Computed properties of AgGa2AsSe2 (I-4m2)

The starting structure is a calculated one, made by putting other elements into a structure from the Materials Project or the Crystallography Open Database and relaxing it with the learned potential PET-OMat.

The geometry is from r2SCAN (our DFT code, 500 eV cutoff) under symmetry constraints. Single-point runs followed with the hybrid HSE06 (VASP). Values from PBEsol (our DFT code) and the machine-learned potential MACE-MPA-0 follow a separate relaxation.

Computing times, on virtual CPUs of a shared AMD EPYC server
Method | k-points | One run
r2SCAN (our DFT code) | 7×7×7 | 71 s on 1 CPU
r2SCAN (VASP) | 7×7×7 | not given
PBEsol (our DFT code) | 7×7×7 | 42 s on 1 CPU
r2SCAN+D4 (our DFT code) | 7×7×7 | 39 s on 1 CPU
HSE06 (VASP) | 4×4×4 | not given
HSE12 (our DFT code) | 4×4×4 | 53 s on 2 CPUs
HSE06 (our DFT code) | 4×4×4 | 50 s on 2 CPUs
MACE-MPA-0 | n/a | under 1 s on 1 CPU
One run is the wall time to compute the 6-atom cell from scratch, at fixed geometry with those k-points, plus any analysis of its bands, orbitals and charges, which differs between methods.

The crystal is tetragonal (I-4m2). Its primitive cell in fractional coordinates:
a, b, c = 3.985, 3.985, 9.576 Å; α, β, γ = 102.01°, 77.99°, 90°
Ga 0.3271 0.6729 0.3458
Ga 0.6729 0.3271 0.6542
As 0.25 0.25 0.5
Se 0.595 0.905 0.8099
Se 0.905 0.595 0.1901
Ag 0 0 0

Ga has 2 As at 2.44 and 2 Se at 2.45 Å; Ag has 4 Se at 2.64 Å.

Band gap (eV): r2SCAN gives 0.35, HSE06 gives 0.90, PBEsol gives 0.00
Formation energy (eV/atom): r2SCAN gives −0.491, PBEsol gives −0.357, MACE-MPA-0 gives −0.402
Volume per atom (Å³): r2SCAN gives 24.22, PBEsol gives 23.83, MACE-MPA-0 gives 25.26
Bulk modulus (GPa): PBEsol gives 62, MACE-MPA-0 gives 51
Harmonic-mean electron mass (m_e): r2SCAN gives 0.059
Harmonic-mean hole mass (m_e): r2SCAN gives 0.14

In r2SCAN the gap is direct; the conduction edge is mainly Ga s and Se s. The hybrid HSE12 in our DFT code disagrees on the band gap, giving 1.18 eV.

At 0 K, PBEsol finds no imaginary vibration at the zone centre.